Ba4NbRuPb2O12 (I4/mmm)

This crystal was built from Ba2TaPbO6 (P4/mmm; itself made from BaTaO3 by substitution) by replacing Ta by Ru, then replacing 50% of the Ru by Nb in an ordered pattern.

VASP relaxed the cell in PBEsol, with PBE PAW potentials (O, Nb_sv, Ru_pv, Ba_sv, Pb_d), a 520 eV cutoff, Gaussian smearing of 0.1 eV. A copy was also relaxed with the machine-learned potential MACE-MPA-0.

Computing times, on virtual CPUs of a shared server
Method | k-points | One run
PBEsol (VASP) | 6×6×6 | 3.5 min on 16 CPUs
MACE-MPA-0 | n/a | under 1 s on 1 CPU
One run is the wall time to compute the 20-atom cell from scratch, at fixed geometry with those k-points, plus any analysis of its bands, orbitals and charges, which differs between methods.

A machine-learned potential finds that this structure, once disturbed, distorts and gains at least 14 meV per atom. PBEsol often misses the gap of magnetic compounds like this one. The spins were started parallel, and another order may lie lower.

The crystal is tetragonal (I4/mmm). Its primitive cell in extended XYZ format, in Å:
20
Lattice="-4.182 0 -4.182 -4.182 0 4.182 4.182 8.4868 0" pbc="T T T"
O -2.091 6.187 2.091
O -2.091 6.154 -2.091
O -4.182 0 2.091
O -4.182 0 -2.091
O -6.273 0 0
O -2.091 0 0
O -2.091 2.3 2.091
O -2.091 2.333 -2.091
O -4.144 4.243 2.091
O -0.038 4.243 2.091
O -2.091 4.243 4.144
O -2.091 4.243 0.038
Ba 0 6.293 0
Ba -4.182 6.293 0
Ba 0 2.194 0
Ba -4.182 2.194 0
Nb -2.091 4.243 2.091
Ru -2.091 4.243 -2.091
Pb -2.091 8.478 -2.091
Pb -2.091 0.009 -2.091

At 0 K, MACE-MPA-0 finds it unstable, with imaginary vibration at the zone centre (down to 151i cm⁻¹).

Formation energy (eV/atom): PBEsol gives −2.131, MACE-MPA-0 gives −2.160
Spin moment per atom (μB): PBEsol gives 0.10
Volume per atom (Å³): PBEsol gives 14.84, MACE-MPA-0 gives 15.55
Bulk modulus (GPa): MACE-MPA-0 gives 102

It has no band gap in PBEsol, and the states at the Fermi level are mainly Ru d and O p.